Relaxed structures: Zr5N5O2

One point defect at a time was put into Zr5N5O2: N vacancy (5-fold site); C interstitial. The perfect cell has 36 atoms. Its lattice was held, and the atoms relaxed.

Zr5N5O2 (C2/m), relaxed in r2SCAN+SOC:
{"group": "C2/m", "cell": {"a": 10.51, "b": 3.096, "c": 9.175, "beta": 105.71}, "sites": [["N", "2d", 0, 0.5, 0.5], ["N", "4i", 0.1566, 0.5, 0.0537], ["N", "4i", 0.2368, 0.5, 0.3534], ["O", "4i", 0.0456, 0, 0.7878], ["Zr", "2a", 0, 0, 0], ["Zr", "4i", 0.1125, 0, 0.4231], ["Zr", "4i", 0.2021, 0.5, 0.8088]]}

A neutral N vacancy (5-fold site) in Zr5N5O2 (C2/m), 36-atom cell, relaxed in r2SCAN:
35
Lattice="-5.255 -4.6433 0.006 -5.255 4.6433 0.006 2.4792 0 -8.8369" pbc="T T T"
Zr -2.809 -1.607 -8.811
Zr -2.809 1.607 -8.811
N -4.153 0 -8.191
N -4.12 -3.09 -8.105
N -4.12 3.09 -8.105
Zr -5.521 -1.544 -7.476
Zr -5.521 1.544 -7.476
Zr -0.195 0 -7.416
N -1.732 -1.53 -6.86
N -6.988 0 -6.853
N -1.732 1.53 -6.86
O -4.344 -1.519 -5.599
O 0.881 0 -5.597
O -4.344 1.519 -5.599
Zr -2.738 0 -5.473
Zr -2.765 -3.101 -5.416
Zr -2.765 3.101 -5.416
N -1.637 -1.536 -4.207
N -6.88 0 -4.216
N -1.637 1.536 -4.207
Zr -5.36 -1.532 -3.737
Zr -0.108 0 -3.701
Zr -5.36 1.532 -3.737
N -3.848 -3.105 -3.28
N -3.848 3.105 -3.28
N -3.904 0 -3.076
Zr -2.701 -1.594 -2.134
Zr -2.701 1.594 -2.134
Zr -7.963 0 -2.003
O -6.352 -1.539 -1.857
O -6.352 1.539 -1.857
O -1.134 0 -1.845
N -3.752 -3.059 -0.623
N -3.752 3.059 -0.623
Zr -10.489 0 -0.013

A neutral N vacancy (5-fold site) in Zr5N5O2 (C2/m), 36-atom cell, relaxed in PBEsol:
35
Lattice="-5.2237 -4.6178 0.0095 -5.2237 4.6178 0.0095 2.4705 0 -8.7639" pbc="T T T"
Zr -2.783 -1.599 -8.734
Zr -2.783 1.599 -8.734
N -4.123 0 -8.13
N -4.073 -3.074 -8.013
N -4.073 3.074 -8.013
Zr -5.486 -1.535 -7.405
Zr -5.486 1.535 -7.405
Zr -0.19 0 -7.35
N -1.71 -1.522 -6.792
N -6.938 0 -6.777
N -1.71 1.522 -6.792
O -4.314 -1.508 -5.554
O -4.314 1.508 -5.554
O 0.878 0 -5.55
Zr -2.756 -3.083 -5.39
Zr -2.721 0 -5.42
Zr -2.756 3.083 -5.39
N -1.629 -1.529 -4.172
N -6.844 0 -4.18
N -1.629 1.529 -4.172
Zr -5.332 -1.526 -3.707
Zr -0.108 0 -3.664
Zr -5.332 1.526 -3.707
N -3.823 -3.086 -3.251
N -3.823 3.086 -3.251
N -3.881 0 -3.046
Zr -2.682 -1.589 -2.117
Zr -2.682 1.589 -2.117
Zr -7.907 0 -1.975
O -6.312 -1.531 -1.835
O -1.137 0 -1.818
O -6.312 1.531 -1.835
N -3.729 -3.042 -0.627
N -3.729 3.042 -0.627
Zr -10.415 0 -0.009

A neutral N vacancy (5-fold site) in Zr5N5O2 (C2/m), 36-atom cell, relaxed in r2SCAN+SOC:
35
Lattice="-5.2551 -4.6434 0.0044 -5.2551 4.6434 0.0044 2.4766 0 -8.8342" pbc="T T T"
Zr -2.811 -1.608 -8.81
Zr -2.811 1.608 -8.81
N -4.156 0 -8.191
N -4.122 -3.09 -8.104
N -4.122 3.09 -8.104
Zr -5.523 -1.544 -7.476
Zr -5.523 1.544 -7.476
Zr -0.197 0 -7.414
N -1.734 -1.53 -6.859
N -6.991 0 -6.853
N -1.734 1.53 -6.859
O -4.345 -1.519 -5.6
O 0.88 0 -5.596
O -4.345 1.519 -5.6
Zr -2.74 0 -5.472
Zr -2.766 -3.101 -5.416
Zr -2.766 3.101 -5.416
N -1.638 -1.536 -4.206
N -6.882 0 -4.217
N -1.638 1.536 -4.206
Zr -5.361 -1.531 -3.737
Zr -0.109 0 -3.699
Zr -5.361 1.531 -3.737
N -3.849 -3.105 -3.28
N -3.849 3.105 -3.28
N -3.905 0 -3.076
Zr -2.702 -1.595 -2.136
Zr -2.702 1.595 -2.136
Zr -7.963 0 -2.004
O -6.352 -1.539 -1.858
O -6.352 1.539 -1.858
O -1.135 0 -1.845
N -3.752 -3.059 -0.624
N -3.752 3.059 -0.624
Zr -10.489 0 -0.016

A neutral C interstitial in Zr5N5O2 (C2/m), 36-atom cell, relaxed in r2SCAN:
37
Lattice="-5.255 -4.6433 0.006 -5.255 4.6433 0.006 2.4792 0 -8.8369" pbc="T T T"
Zr -8.023 0 -8.811
N -4.194 -3.073 -8.228
N -4.18 0 -8.2
N -4.194 3.073 -8.228
Zr -0.246 0 -7.5
Zr -5.504 -1.529 -7.357
Zr -5.504 1.529 -7.357
N -1.717 -1.528 -6.866
N -1.717 1.528 -6.866
N -7.21 0 -6.821
C -6.232 0 -5.722
O -4.162 -1.627 -5.602
O 0.879 0 -5.6
O -4.162 1.627 -5.602
Zr -2.74 -3.057 -5.365
Zr -2.667 0 -5.405
Zr -2.74 3.057 -5.365
N -6.851 0 -4.336
N -1.558 -1.532 -4.186
N -1.558 1.532 -4.186
Zr -5.293 -1.555 -3.815
Zr -5.293 1.555 -3.815
Zr -0.054 0 -3.71
N -3.817 0 -3.264
N -3.813 -3.094 -3.214
N -3.813 3.094 -3.214
Zr -2.675 -1.551 -2.003
Zr -2.675 1.551 -2.003
O -6.361 -1.498 -1.904
Zr -7.976 0 -1.86
O -6.361 1.498 -1.904
O -1.093 0 -1.839
N -3.765 -3.113 -0.578
N -3.77 0 -0.629
N -3.765 3.113 -0.578
Zr -5.252 -1.552 -0.006
Zr -5.252 1.552 -0.006

A neutral C interstitial in Zr5N5O2 (C2/m), 36-atom cell, relaxed in PBEsol:
37
Lattice="-5.2237 -4.6178 0.0095 -5.2237 4.6178 0.0095 2.4705 0 -8.7639" pbc="T T T"
Zr -7.959 0 -8.73
N -4.171 -3.056 -8.169
N -4.171 3.056 -8.169
N -4.145 0 -8.12
Zr -0.24 0 -7.435
Zr -5.472 -1.521 -7.291
Zr -5.472 1.521 -7.291
N -1.7 -1.522 -6.797
N -1.7 1.522 -6.797
N -7.151 0 -6.745
O -4.136 -1.618 -5.565
C -6.194 0 -5.637
O 0.882 0 -5.56
O -4.136 1.618 -5.565
Zr -2.656 0 -5.372
Zr -2.724 -3.04 -5.315
Zr -2.724 3.04 -5.315
N -6.819 0 -4.27
N -1.553 -1.524 -4.15
N -1.553 1.524 -4.15
Zr -5.257 -1.542 -3.785
Zr -5.257 1.542 -3.785
Zr -0.058 0 -3.68
N -3.787 -3.075 -3.183
N -3.787 0 -3.228
N -3.787 3.075 -3.183
Zr -2.648 -1.543 -1.971
Zr -2.648 1.543 -1.971
O -6.317 -1.489 -1.883
Zr -7.921 0 -1.855
O -6.317 1.489 -1.883
O -1.082 0 -1.819
N -3.739 -3.093 -0.58
N -3.751 0 -0.631
N -3.739 3.093 -0.58
Zr -5.219 -1.543 -0.007
Zr -5.219 1.543 -0.007

A neutral C interstitial in Zr5N5O2 (C2/m), 36-atom cell, relaxed in r2SCAN+SOC:
37
Lattice="-5.2551 -4.6434 0.0044 -5.2551 4.6434 0.0044 2.4766 0 -8.8342" pbc="T T T"
Zr -8.025 0 -8.811
N -4.195 -3.074 -8.227
N -4.182 0 -8.2
N -4.195 3.074 -8.227
Zr -0.248 0 -7.499
Zr -5.506 -1.529 -7.356
Zr -5.506 1.529 -7.356
N -1.719 -1.528 -6.865
N -1.719 1.528 -6.865
N -7.212 0 -6.821
C -6.234 0 -5.723
O -4.163 -1.626 -5.602
O 0.877 0 -5.599
O -4.163 1.626 -5.602
Zr -2.742 -3.057 -5.365
Zr -2.669 0 -5.404
Zr -2.742 3.057 -5.365
N -6.853 0 -4.336
N -1.56 -1.532 -4.185
N -1.56 1.532 -4.185
Zr -5.295 -1.554 -3.816
Zr -5.295 1.554 -3.816
Zr -0.055 0 -3.709
N -3.818 0 -3.264
N -3.815 -3.094 -3.215
N -3.815 3.094 -3.215
Zr -2.675 -1.551 -2.004
Zr -2.675 1.551 -2.004
O -6.361 -1.498 -1.905
Zr -7.976 0 -1.863
O -6.361 1.498 -1.905
O -1.093 0 -1.838
N -3.764 -3.113 -0.58
N -3.77 0 -0.631
N -3.764 3.113 -0.58
Zr -5.252 -1.552 -0.007
Zr -5.252 1.552 -0.007
